Relaxed structures: Sc2TiZnN

In Sc2TiZnN, one Zn atom in 6 was replaced by Al, Ga or In. All runs used one cell of 30 atoms, in which the atoms and the lattice relaxed.

Sc2TiZnN (P2/m), relaxed in r2SCAN:
{"group": "P2/m", "cell": {"a": 4.136, "b": 4.356, "c": 4.356, "beta": 90.02}, "sites": [["N", "1d", 0.5, 0, 0], ["Sc", "1e", 0.5, 0.5, 0], ["Sc", "1g", 0.5, 0, 0.5], ["Ti", "1a", 0, 0, 0], ["Zn", "1f", 0, 0.5, 0.5]]}

Sc2TiZnN (P2/m), relaxed in PBEsol:
{"group": "P2/m", "cell": {"a": 4.106, "b": 4.324, "c": 4.324, "beta": 90.02}, "sites": [["N", "1d", 0.5, 0, 0], ["Sc", "1e", 0.5, 0.5, 0], ["Sc", "1g", 0.5, 0, 0.5], ["Ti", "1a", 0, 0, 0], ["Zn", "1f", 0, 0.5, 0.5]]}

Sc2TiZnN (P2/m), relaxed in HSE06:
{"group": "P2/m", "cell": {"a": 4.128, "b": 4.358, "c": 4.358, "beta": 90.02}, "sites": [["N", "1d", 0.5, 0, 0], ["Sc", "1e", 0.5, 0.5, 0], ["Sc", "1g", 0.5, 0, 0.5], ["Ti", "1a", 0, 0, 0], ["Zn", "1f", 0, 0.5, 0.5]]}

Al substituting for Zn in Sc2TiZnN (P2/m), 1 in 6, relaxed in r2SCAN:
{"group": "C2/m", "cell": {"a": 12.023, "b": 8.722, "c": 9.348, "beta": 105.65}, "sites": [["Al", "2b", 0, 0.5, 0], ["N", "4e", 0.25, 0.25, 0], ["N", "8j", 0.0833, 0.2497, 0.3337], ["Sc", "4f", 0.25, 0.25, 0.5], ["Sc", "4i", 0.0811, 0.5, 0.3388], ["Sc", "4i", 0.0858, 0, 0.3295], ["Sc", "4i", 0.2474, 0, 0.005], ["Sc", "8j", 0.0841, 0.2489, 0.8319], ["Ti", "4h", 0, 0.2407, 0.5], ["Ti", "8j", 0.1652, 0.2596, 0.1655], ["Zn", "2a", 0, 0, 0], ["Zn", "4i", 0.1668, 0.5, 0.6663], ["Zn", "4i", 0.1668, 0, 0.6662]]}

Al substituting for Zn in Sc2TiZnN (P2/m), 1 in 6, relaxed in PBEsol:
{"group": "C2/m", "cell": {"a": 11.936, "b": 8.657, "c": 9.279, "beta": 105.63}, "sites": [["Al", "2b", 0, 0.5, 0], ["N", "4e", 0.25, 0.25, 0], ["N", "8j", 0.0833, 0.2497, 0.3336], ["Sc", "4f", 0.25, 0.25, 0.5], ["Sc", "4i", 0.0809, 0.5, 0.3394], ["Sc", "4i", 0.086, 0, 0.3291], ["Sc", "4i", 0.2472, 0, 0.0053], ["Sc", "8j", 0.0841, 0.2488, 0.8318], ["Ti", "4h", 0, 0.2397, 0.5], ["Ti", "8j", 0.1654, 0.26, 0.1657], ["Zn", "2a", 0, 0, 0], ["Zn", "4i", 0.1668, 0.5, 0.6666], ["Zn", "4i", 0.167, 0, 0.6663]]}

Al substituting for Zn in Sc2TiZnN (P2/m), 1 in 6, relaxed in HSE06:
{"group": "C2/m", "cell": {"a": 12.013, "b": 8.72, "c": 9.336, "beta": 105.62}, "sites": [["Al", "2b", 0, 0.5, 0], ["N", "4e", 0.25, 0.25, 0], ["N", "8j", 0.0832, 0.2497, 0.3336], ["Sc", "4f", 0.25, 0.25, 0.5], ["Sc", "4i", 0.0823, 0.5, 0.3361], ["Sc", "4i", 0.0844, 0, 0.3318], ["Sc", "4i", 0.2485, 0, 0.0026], ["Sc", "8j", 0.084, 0.2493, 0.8322], ["Ti", "4h", 0, 0.2451, 0.5], ["Ti", "8j", 0.165, 0.2559, 0.1653], ["Zn", "2a", 0, 0, 0], ["Zn", "4i", 0.1668, 0, 0.6663], ["Zn", "4i", 0.1668, 0.5, 0.6661]]}

Ga substituting for Zn in Sc2TiZnN (P2/m), 1 in 6, relaxed in r2SCAN:
{"group": "C2/m", "cell": {"a": 12.012, "b": 8.709, "c": 9.344, "beta": 105.75}, "sites": [["Ga", "2b", 0, 0.5, 0], ["N", "4e", 0.25, 0.25, 0], ["N", "8j", 0.0832, 0.25, 0.3334], ["Sc", "4f", 0.25, 0.25, 0.5], ["Sc", "4i", 0.0827, 0.5, 0.3349], ["Sc", "4i", 0.084, 0, 0.3323], ["Sc", "4i", 0.2491, 0, 0.0016], ["Sc", "8j", 0.0836, 0.2496, 0.833], ["Ti", "4h", 0, 0.2477, 0.5], ["Ti", "8j", 0.1665, 0.2529, 0.1665], ["Zn", "2a", 0, 0, 0], ["Zn", "4i", 0.1668, 0, 0.6667], ["Zn", "4i", 0.1669, 0.5, 0.6663]]}

Ga substituting for Zn in Sc2TiZnN (P2/m), 1 in 6, relaxed in PBEsol:
{"group": "C2/m", "cell": {"a": 11.924, "b": 8.644, "c": 9.277, "beta": 105.77}, "sites": [["Ga", "2b", 0, 0.5, 0], ["N", "4e", 0.25, 0.25, 0], ["N", "8j", 0.0833, 0.2499, 0.3335], ["Sc", "4f", 0.25, 0.25, 0.5], ["Sc", "4i", 0.0827, 0.5, 0.3346], ["Sc", "4i", 0.0839, 0, 0.3325], ["Sc", "4i", 0.2493, 0, 0.0015], ["Sc", "8j", 0.0835, 0.2497, 0.833], ["Ti", "4h", 0, 0.2482, 0.5], ["Ti", "8j", 0.1664, 0.2525, 0.1664], ["Zn", "2a", 0, 0, 0], ["Zn", "4i", 0.1669, 0, 0.6668], ["Zn", "4i", 0.1669, 0.5, 0.6664]]}

Ga substituting for Zn in Sc2TiZnN (P2/m), 1 in 6, relaxed in HSE06:
{"group": "C2/m", "cell": {"a": 12.003, "b": 8.709, "c": 9.327, "beta": 105.65}, "sites": [["Ga", "2b", 0, 0.5, 0], ["N", "4e", 0.25, 0.25, 0], ["N", "8j", 0.0832, 0.25, 0.3335], ["Sc", "4f", 0.25, 0.25, 0.5], ["Sc", "4i", 0.0829, 0.5, 0.3341], ["Sc", "4i", 0.0836, 0, 0.3328], ["Sc", "4i", 0.2494, 0, 0.0012], ["Sc", "8j", 0.0835, 0.2498, 0.8331], ["Ti", "4h", 0, 0.2487, 0.5], ["Ti", "8j", 0.1661, 0.2524, 0.1661], ["Zn", "2a", 0, 0, 0], ["Zn", "4i", 0.1668, 0, 0.6668], ["Zn", "4i", 0.167, 0.5, 0.6662]]}

In substituting for Zn in Sc2TiZnN (P2/m), 1 in 6, relaxed in r2SCAN:
{"group": "C2/m", "cell": {"a": 12.054, "b": 8.739, "c": 9.376, "beta": 105.74}, "sites": [["In", "2b", 0, 0.5, 0], ["N", "4e", 0.25, 0.25, 0], ["N", "8j", 0.0833, 0.2497, 0.3338], ["Sc", "4f", 0.25, 0.25, 0.5], ["Sc", "4i", 0.0838, 0.5, 0.339], ["Sc", "4i", 0.0841, 0, 0.334], ["Sc", "4i", 0.2472, 0, 0.0011], ["Sc", "8j", 0.0846, 0.2463, 0.8305], ["Ti", "4h", 0, 0.2487, 0.5], ["Ti", "8j", 0.1675, 0.2484, 0.1679], ["Zn", "2a", 0, 0, 0], ["Zn", "4i", 0.1673, 0, 0.6663], ["Zn", "4i", 0.1674, 0.5, 0.6672]]}

In substituting for Zn in Sc2TiZnN (P2/m), 1 in 6, relaxed in PBEsol:
{"group": "C2/m", "cell": {"a": 11.963, "b": 8.672, "c": 9.307, "beta": 105.76}, "sites": [["In", "2b", 0, 0.5, 0], ["N", "4e", 0.25, 0.25, 0], ["N", "8j", 0.0833, 0.2497, 0.3338], ["Sc", "4f", 0.25, 0.25, 0.5], ["Sc", "4i", 0.0836, 0.5, 0.339], ["Sc", "4i", 0.0841, 0, 0.3339], ["Sc", "4i", 0.2472, 0, 0.0012], ["Sc", "8j", 0.0846, 0.2464, 0.8305], ["Ti", "4h", 0, 0.2483, 0.5], ["Ti", "8j", 0.1675, 0.2487, 0.1678], ["Zn", "2a", 0, 0, 0], ["Zn", "4i", 0.1674, 0.5, 0.6673], ["Zn", "4i", 0.1675, 0, 0.6664]]}

In substituting for Zn in Sc2TiZnN (P2/m), 1 in 6, relaxed in HSE06:
{"group": "C2/m", "cell": {"a": 12.042, "b": 8.738, "c": 9.358, "beta": 105.65}, "sites": [["In", "2b", 0, 0.5, 0], ["N", "4e", 0.25, 0.25, 0], ["N", "8j", 0.0832, 0.2497, 0.3339], ["Sc", "4f", 0.25, 0.25, 0.5], ["Sc", "4i", 0.0836, 0.5, 0.3385], ["Sc", "4i", 0.084, 0, 0.3338], ["Sc", "4i", 0.2473, 0, 0.0012], ["Sc", "8j", 0.0846, 0.2466, 0.8307], ["Ti", "4h", 0, 0.2492, 0.5], ["Ti", "8j", 0.1672, 0.2487, 0.1675], ["Zn", "2a", 0, 0, 0], ["Zn", "4i", 0.1674, 0, 0.6663], ["Zn", "4i", 0.1675, 0.5, 0.667]]}
